Relaxed structures: NiSe2

In NiSe2, a fraction x of the Ni atoms was replaced by Pt. Every composition used one cell of 9 atoms with 3 of these sites, and the atoms and the lattice relaxed.

NiSe2 (P-3m1), relaxed in LDA (SIESTA):
{"group": "P-3m1", "cell": {"a": 3.543, "c": 4.811}, "sites": [["Ni", "1a", 0, 0, 0], ["Se", "2d", "1/3", "2/3", 0.2532]]}

Ni2PtSe6 (R-3), relaxed in rVV10 (our DFT code):
{"group": "R-3", "cell": {"a": 6.405, "c": 15.135}, "sites": [["Ni", "6c", 0, 0, 0.3342], ["Pt", "3a", 0, 0, 0], ["Se", "18f", 0.0021, 0.3481, 0.9163]]}

Ni2PtSe6 (R-3), relaxed in r2SCAN+rVV10 (our DFT code):
{"group": "R-3", "cell": {"a": 6.256, "c": 15.092}, "sites": [["Ni", "6c", 0, 0, 0.3343], ["Pt", "3a", 0, 0, 0], ["Se", "18f", 0.0024, 0.3485, 0.9175]]}

Ni2PtSe6 (R-3), relaxed in HSE06+D3(BJ) (our DFT code):
{"group": "R-3", "cell": {"a": 6.196, "c": 14.294}, "sites": [["Ni", "6c", 0, 0, 0.3347], ["Pt", "3a", 0, 0, 0], ["Se", "18f", 0.0033, 0.3496, 0.9142]]}

Ni2PtSe6 (R-3), relaxed in LDA (SIESTA):
{"group": "R-3", "cell": {"a": 6.257, "c": 14.576}, "sites": [["Ni", "6c", 0, 0, 0.3344], ["Pt", "3a", 0, 0, 0], ["Se", "18f", 0.0027, 0.3504, 0.9145]]}

NiPt2Se6 (R-3), relaxed in rVV10 (our DFT code):
{"group": "R-3", "cell": {"a": 6.521, "c": 15.276}, "sites": [["Ni", "3a", 0, 0, 0], ["Pt", "6c", 0, 0, 0.3325], ["Se", "18f", 0.0021, 0.6794, 0.0847]]}

NiPt2Se6 (R-3), relaxed in r2SCAN+rVV10 (our DFT code):
{"group": "R-3", "cell": {"a": 6.37, "c": 15.294}, "sites": [["Ni", "3a", 0, 0, 0], ["Pt", "6c", 0, 0, 0.3324], ["Se", "18f", 0.0024, 0.6797, 0.0831]]}

NiPt2Se6 (R-3), relaxed in HSE06+D3(BJ) (our DFT code):
{"group": "R-3", "cell": {"a": 6.322, "c": 14.339}, "sites": [["Ni", "3a", 0, 0, 0], ["Pt", "6c", 0, 0, 0.3322], ["Se", "18f", 0.0029, 0.6805, 0.0869]]}
